Relaxed structures: CdFeOS

A uniaxial stress strained CdFeOS along [0001]. Positive strain is tensile. Indices refer to the conventional cell of the ordered crystal (R3m). The atoms and the rest of the lattice relaxed, so that the only stress is the imposed one.

CdFeOS (R3m), -0.5% uniaxial strain along [0001], spin-polarized, relaxed in PBEsol (VASP):
{"group": "R3m", "cell": {"a": 3.29, "c": 17.83}, "sites": [["Cd", "3a", 0, 0, 0.5131], ["Fe", "3a", 0, 0, 0.9914], ["O", "3a", 0, 0, 0.2583], ["S", "3a", 0, 0, 0.7372]]}

CdFeOS (R3m), -1% uniaxial strain along [0001], spin-polarized, relaxed in PBEsol (VASP):
{"group": "R3m", "cell": {"a": 3.299, "c": 17.74}, "sites": [["Cd", "3a", 0, 0, 0.5131], ["Fe", "3a", 0, 0, 0.9914], ["O", "3a", 0, 0, 0.2581], ["S", "3a", 0, 0, 0.7374]]}

CdFeOS (R3m), -1.5% uniaxial strain along [0001], spin-polarized, relaxed in PBEsol (VASP):
{"group": "R3m", "cell": {"a": 3.307, "c": 17.65}, "sites": [["Cd", "3a", 0, 0, 0.5131], ["Fe", "3a", 0, 0, 0.9913], ["O", "3a", 0, 0, 0.258], ["S", "3a", 0, 0, 0.7376]]}

CdFeOS (R3m), -1.5% uniaxial strain along [0001], other dimensions held, spin-polarized, relaxed in PBEsol (VASP):
{"group": "R3m", "cell": {"a": 3.282, "c": 17.65}, "sites": [["Cd", "3a", 0, 0, 0.513], ["Fe", "3a", 0, 0, 0.9913], ["O", "3a", 0, 0, 0.2583], ["S", "3a", 0, 0, 0.7374]]}
